Relaxed structures: GaAl2As3

In GaAl2As3, one Ga atom in 8 (site 2 of 2) was replaced by Si or In. All runs used one cell of 48 atoms, in which the atoms and the lattice relaxed.

Si substituting for Ga (site 2 of 2) in GaAl2As3 (P3m1), 1 in 8, relaxed in PBE (GPAW):
{"group": "P3m1", "cell": {"a": 8.121, "c": 19.958}, "sites": [["Al", "1a", 0, 0, 0.3347], ["Al", "1a", 0, 0, 0.6662], ["Al", "1c", "2/3", "1/3", 0.5007], ["Al", "1c", "2/3", "1/3", 0.8325], ["Al", "3d", 0.0003, 0.5002, 0.6677], ["Al", "3d", 0.001, 0.5005, 0.3341], ["Al", "3d", 0.1652, 0.3304, 0.8335], ["Al", "3d", 0.167, 0.334, 0.5007], ["As", "1a", 0, 0, 0.1221], ["As", "1a", 0, 0, 0.4596], ["As", "1a", 0, 0, 0.791], ["As", "1c", "2/3", "1/3", 0.2949], ["As", "1c", "2/3", "1/3", 0.6262], ["As", "1c", "2/3", "1/3", 0.9568], ["As", "3d", 0.0002, 0.5001, 0.459], ["As", "3d", 0.0012, 0.5006, 0.793], ["As", "3d", 0.1635, 0.327, 0.9595], ["As", "3d", 0.166, 0.3321, 0.2926], ["As", "3d", 0.167, 0.334, 0.6258], ["As", "3d", 0.501, 0.0021, 0.1269], ["Ga", "1c", "2/3", "1/3", 0.1701], ["Ga", "3d", 0.1675, 0.3351, 0.1669], ["Ga", "3d", 0.503, 0.006, 0.0021], ["Si", "1a", 0, 0, 0.9995]]}

In substituting for Ga (site 2 of 2) in GaAl2As3 (P3m1), 1 in 8, relaxed in PBE (GPAW):
{"group": "P3m1", "cell": {"a": 8.132, "c": 20.053}, "sites": [["Al", "1a", 0, 0, 0.3347], ["Al", "1a", 0, 0, 0.6674], ["Al", "1c", "2/3", "1/3", 0.5011], ["Al", "1c", "2/3", "1/3", 0.833], ["Al", "3d", 0.1664, 0.3328, 0.5011], ["Al", "3d", 0.1678, 0.3355, 0.8316], ["Al", "3d", 0.5002, 0.0004, 0.6664], ["Al", "3d", 0.5002, 0.0004, 0.3358], ["As", "1a", 0, 0, 0.1325], ["As", "1a", 0, 0, 0.4594], ["As", "1a", 0, 0, 0.792], ["As", "1c", "2/3", "1/3", 0.2939], ["As", "1c", "2/3", "1/3", 0.6251], ["As", "1c", "2/3", "1/3", 0.9579], ["As", "3d", 0.0002, 0.5001, 0.126], ["As", "3d", 0.1664, 0.3329, 0.6255], ["As", "3d", 0.1674, 0.3347, 0.2949], ["As", "3d", 0.173, 0.3461, 0.9554], ["As", "3d", 0.5, 0.0001, 0.4601], ["As", "3d", 0.5006, 0.0012, 0.7905], ["Ga", "1c", "2/3", "1/3", 0.1685], ["Ga", "3d", 0.0006, 0.5003, 0.0005], ["Ga", "3d", 0.168, 0.336, 0.17], ["In", "1a", 0, 0, 0.0013]]}
